Relaxed structures: TaCrN

Biaxial strain was applied to TaCrN in the (100) plane. Positive strain is tensile. The atoms and the rest of the lattice relaxed, so that the only stress is the imposed one.

TaCrN (P4/nmm), relaxed in rev-vdW-DF2 (VASP):
{"group": "P4/nmm", "origin": 2, "cell": {"a": 3.006, "c": 7.341}, "sites": [["Cr", "2c", 0.25, 0.25, 0.9148], ["N", "2c", 0.25, 0.25, 0.6342], ["Ta", "2c", 0.25, 0.25, 0.3208]]}

TaCrN (P4/nmm), relaxed in r2SCAN-L (VASP):
{"group": "P4/nmm", "origin": 2, "cell": {"a": 3.003, "c": 7.394}, "sites": [["Cr", "2c", 0.25, 0.25, 0.9156], ["N", "2c", 0.25, 0.25, 0.6323], ["Ta", "2c", 0.25, 0.25, 0.3181]]}

TaCrN (P4/nmm), relaxed in r2SCAN+SOC (our DFT code):
{"group": "P4/nmm", "origin": 2, "cell": {"a": 2.994, "c": 7.376}, "sites": [["Cr", "2c", 0.25, 0.25, 0.9147], ["N", "2c", 0.25, 0.25, 0.6327], ["Ta", "2c", 0.25, 0.25, 0.3189]]}

TaCrN (P4/nmm), -0.5% biaxial strain in the (100) plane, relaxed in r2SCAN (our DFT code):
{"group": "Pmmn", "origin": 2, "cell": {"a": 2.98, "b": 3.005, "c": 7.339}, "sites": [["Cr", "2b", 0.25, 0.75, 0.0852], ["N", "2b", 0.25, 0.75, 0.3673], ["Ta", "2b", 0.25, 0.75, 0.6807]]}

TaCrN (P4/nmm), -0.5% biaxial strain in the (100) plane, relaxed in PBEsol (our DFT code):
{"group": "Pmmn", "origin": 2, "cell": {"a": 2.976, "b": 3.002, "c": 7.249}, "sites": [["Cr", "2b", 0.25, 0.75, 0.0856], ["N", "2b", 0.25, 0.75, 0.3651], ["Ta", "2b", 0.25, 0.75, 0.6775]]}

TaCrN (P4/nmm), -0.5% biaxial strain in the (100) plane, relaxed in rev-vdW-DF2 (VASP):
{"group": "Pmmn", "origin": 2, "cell": {"a": 2.991, "b": 3.017, "c": 7.304}, "sites": [["Cr", "2b", 0.25, 0.75, 0.085], ["N", "2b", 0.25, 0.75, 0.3659], ["Ta", "2b", 0.25, 0.75, 0.679]]}

TaCrN (P4/nmm), -0.5% biaxial strain in the (100) plane, relaxed in r2SCAN-L (VASP):
{"group": "Pmmn", "origin": 2, "cell": {"a": 2.988, "b": 3.013, "c": 7.357}, "sites": [["Cr", "2b", 0.25, 0.75, 0.0843], ["N", "2b", 0.25, 0.75, 0.3679], ["Ta", "2b", 0.25, 0.75, 0.6816]]}

TaCrN (P4/nmm), -0.5% biaxial strain in the (100) plane, relaxed in r2SCAN+SOC (our DFT code):
{"group": "Pmmn", "origin": 2, "cell": {"a": 2.979, "b": 3.004, "c": 7.339}, "sites": [["Cr", "2b", 0.25, 0.75, 0.0852], ["N", "2b", 0.25, 0.75, 0.3674], ["Ta", "2b", 0.25, 0.75, 0.6808]]}

TaCrN (P4/nmm), -0.5% biaxial strain in the (100) plane, relaxed in HSE06 (our DFT code):
{"group": "Pmmn", "origin": 2, "cell": {"a": 2.968, "b": 2.992, "c": 7.307}, "sites": [["Cr", "2b", 0.25, 0.75, 0.084], ["N", "2b", 0.25, 0.75, 0.3675], ["Ta", "2b", 0.25, 0.75, 0.6807]]}

TaCrN (P4/nmm), -0.5% biaxial strain in the (100) plane, relaxed in HISS (our DFT code):
{"group": "Pmmn", "origin": 2, "cell": {"a": 2.954, "b": 2.977, "c": 7.31}, "sites": [["Cr", "2b", 0.25, 0.75, 0.083], ["N", "2b", 0.25, 0.75, 0.3692], ["Ta", "2b", 0.25, 0.75, 0.6817]]}

TaCrN (P4/nmm), +0.5% biaxial strain in the (100) plane, relaxed in r2SCAN (our DFT code):
{"group": "Pmmn", "origin": 2, "cell": {"a": 2.985, "b": 3.01, "c": 7.413}, "sites": [["Cr", "2b", 0.25, 0.75, 0.0854], ["N", "2b", 0.25, 0.75, 0.367], ["Ta", "2b", 0.25, 0.75, 0.6813]]}

TaCrN (P4/nmm), +0.5% biaxial strain in the (100) plane, relaxed in PBEsol (our DFT code):
{"group": "Pmmn", "origin": 2, "cell": {"a": 2.98, "b": 3.006, "c": 7.322}, "sites": [["Cr", "2b", 0.25, 0.75, 0.0859], ["N", "2b", 0.25, 0.75, 0.3649], ["Ta", "2b", 0.25, 0.75, 0.678]]}

TaCrN (P4/nmm), +0.5% biaxial strain in the (100) plane, relaxed in rev-vdW-DF2 (VASP):
{"group": "Pmmn", "origin": 2, "cell": {"a": 2.995, "b": 3.021, "c": 7.377}, "sites": [["Cr", "2b", 0.25, 0.75, 0.0853], ["N", "2b", 0.25, 0.75, 0.3657], ["Ta", "2b", 0.25, 0.75, 0.6795]]}

TaCrN (P4/nmm), +0.5% biaxial strain in the (100) plane, relaxed in r2SCAN-L (VASP):
{"group": "Pmmn", "origin": 2, "cell": {"a": 2.992, "b": 3.018, "c": 7.431}, "sites": [["Cr", "2b", 0.25, 0.75, 0.0845], ["N", "2b", 0.25, 0.75, 0.3676], ["Ta", "2b", 0.25, 0.75, 0.6822]]}

TaCrN (P4/nmm), +0.5% biaxial strain in the (100) plane, relaxed in r2SCAN+SOC (our DFT code):
{"group": "Pmmn", "origin": 2, "cell": {"a": 2.984, "b": 3.009, "c": 7.413}, "sites": [["Cr", "2b", 0.25, 0.75, 0.0854], ["N", "2b", 0.25, 0.75, 0.3671], ["Ta", "2b", 0.25, 0.75, 0.6814]]}

TaCrN (P4/nmm), +0.5% biaxial strain in the (100) plane, relaxed in HSE06 (our DFT code):
{"group": "Pmmn", "origin": 2, "cell": {"a": 2.973, "b": 2.997, "c": 7.38}, "sites": [["Cr", "2b", 0.25, 0.75, 0.0841], ["N", "2b", 0.25, 0.75, 0.3673], ["Ta", "2b", 0.25, 0.75, 0.6813]]}

TaCrN (P4/nmm), +0.5% biaxial strain in the (100) plane, relaxed in HISS (our DFT code):
{"group": "Pmmn", "origin": 2, "cell": {"a": 2.96, "b": 2.983, "c": 7.383}, "sites": [["Cr", "2b", 0.25, 0.75, 0.0831], ["N", "2b", 0.25, 0.75, 0.369], ["Ta", "2b", 0.25, 0.75, 0.6823]]}

TaCrN (P4/nmm), +1% biaxial strain in the (100) plane, relaxed in r2SCAN (our DFT code):
{"group": "Pmmn", "origin": 2, "cell": {"a": 2.975, "b": 3.025, "c": 7.45}, "sites": [["Cr", "2b", 0.25, 0.75, 0.0855], ["N", "2b", 0.25, 0.75, 0.3667], ["Ta", "2b", 0.25, 0.75, 0.6816]]}

TaCrN (P4/nmm), +1% biaxial strain in the (100) plane, relaxed in PBEsol (our DFT code):
{"group": "Pmmn", "origin": 2, "cell": {"a": 2.97, "b": 3.021, "c": 7.359}, "sites": [["Cr", "2b", 0.25, 0.75, 0.086], ["N", "2b", 0.25, 0.75, 0.3647], ["Ta", "2b", 0.25, 0.75, 0.6782]]}

TaCrN (P4/nmm), +1% biaxial strain in the (100) plane, relaxed in rev-vdW-DF2 (VASP):
{"group": "Pmmn", "origin": 2, "cell": {"a": 2.985, "b": 3.036, "c": 7.414}, "sites": [["Cr", "2b", 0.25, 0.75, 0.0854], ["N", "2b", 0.25, 0.75, 0.3656], ["Ta", "2b", 0.25, 0.75, 0.6797]]}

TaCrN (P4/nmm), +1% biaxial strain in the (100) plane, relaxed in r2SCAN-L (VASP):
{"group": "Pmmn", "origin": 2, "cell": {"a": 2.983, "b": 3.033, "c": 7.468}, "sites": [["Cr", "2b", 0.25, 0.75, 0.0845], ["N", "2b", 0.25, 0.75, 0.3673], ["Ta", "2b", 0.25, 0.75, 0.6825]]}

TaCrN (P4/nmm), +1% biaxial strain in the (100) plane, relaxed in r2SCAN+SOC (our DFT code):
{"group": "Pmmn", "origin": 2, "cell": {"a": 2.975, "b": 3.024, "c": 7.45}, "sites": [["Cr", "2b", 0.25, 0.75, 0.0855], ["N", "2b", 0.25, 0.75, 0.3669], ["Ta", "2b", 0.25, 0.75, 0.6817]]}

TaCrN (P4/nmm), +1% biaxial strain in the (100) plane, relaxed in HSE06 (our DFT code):
{"group": "Pmmn", "origin": 2, "cell": {"a": 2.965, "b": 3.012, "c": 7.417}, "sites": [["Cr", "2b", 0.25, 0.75, 0.0842], ["N", "2b", 0.25, 0.75, 0.3671], ["Ta", "2b", 0.25, 0.75, 0.6816]]}

TaCrN (P4/nmm), +1% biaxial strain in the (100) plane, relaxed in HISS (our DFT code):
{"group": "Pmmn", "origin": 2, "cell": {"a": 2.951, "b": 2.998, "c": 7.42}, "sites": [["Cr", "2b", 0.25, 0.75, 0.0831], ["N", "2b", 0.25, 0.75, 0.3688], ["Ta", "2b", 0.25, 0.75, 0.6827]]}

TaCrN (P4/nmm), +1% biaxial strain in the (100) plane, other dimensions held, relaxed in r2SCAN (our DFT code):
{"group": "Pmmn", "origin": 2, "cell": {"a": 2.995, "b": 3.025, "c": 7.45}, "sites": [["Cr", "2b", 0.25, 0.75, 0.0854], ["N", "2b", 0.25, 0.75, 0.3665], ["Ta", "2b", 0.25, 0.75, 0.6814]]}

TaCrN (P4/nmm), +1% biaxial strain in the (100) plane, other dimensions held, relaxed in PBEsol (our DFT code):
{"group": "Pmmn", "origin": 2, "cell": {"a": 2.991, "b": 3.021, "c": 7.359}, "sites": [["Cr", "2b", 0.25, 0.75, 0.086], ["N", "2b", 0.25, 0.75, 0.3645], ["Ta", "2b", 0.25, 0.75, 0.678]]}

TaCrN (P4/nmm), +1% biaxial strain in the (100) plane, other dimensions held, relaxed in rev-vdW-DF2 (VASP):
{"group": "Pmmn", "origin": 2, "cell": {"a": 3.006, "b": 3.036, "c": 7.414}, "sites": [["Cr", "2b", 0.25, 0.75, 0.0854], ["N", "2b", 0.25, 0.75, 0.3653], ["Ta", "2b", 0.25, 0.75, 0.6795]]}

TaCrN (P4/nmm), +1% biaxial strain in the (100) plane, other dimensions held, relaxed in r2SCAN-L (VASP):
{"group": "Pmmn", "origin": 2, "cell": {"a": 3.003, "b": 3.033, "c": 7.468}, "sites": [["Cr", "2b", 0.25, 0.75, 0.0845], ["N", "2b", 0.25, 0.75, 0.3671], ["Ta", "2b", 0.25, 0.75, 0.6823]]}

TaCrN (P4/nmm), +1% biaxial strain in the (100) plane, other dimensions held, relaxed in r2SCAN+SOC (our DFT code):
{"group": "Pmmn", "origin": 2, "cell": {"a": 2.994, "b": 3.024, "c": 7.45}, "sites": [["Cr", "2b", 0.25, 0.75, 0.0855], ["N", "2b", 0.25, 0.75, 0.3667], ["Ta", "2b", 0.25, 0.75, 0.6815]]}

TaCrN (P4/nmm), +1% biaxial strain in the (100) plane, other dimensions held, relaxed in HSE06 (our DFT code):
{"group": "Pmmn", "origin": 2, "cell": {"a": 2.982, "b": 3.012, "c": 7.417}, "sites": [["Cr", "2b", 0.25, 0.75, 0.0841], ["N", "2b", 0.25, 0.75, 0.3669], ["Ta", "2b", 0.25, 0.75, 0.6814]]}

TaCrN (P4/nmm), +1% biaxial strain in the (100) plane, other dimensions held, relaxed in HISS (our DFT code):
{"group": "Pmmn", "origin": 2, "cell": {"a": 2.968, "b": 2.998, "c": 7.42}, "sites": [["Cr", "2b", 0.25, 0.75, 0.083], ["N", "2b", 0.25, 0.75, 0.3687], ["Ta", "2b", 0.25, 0.75, 0.6825]]}
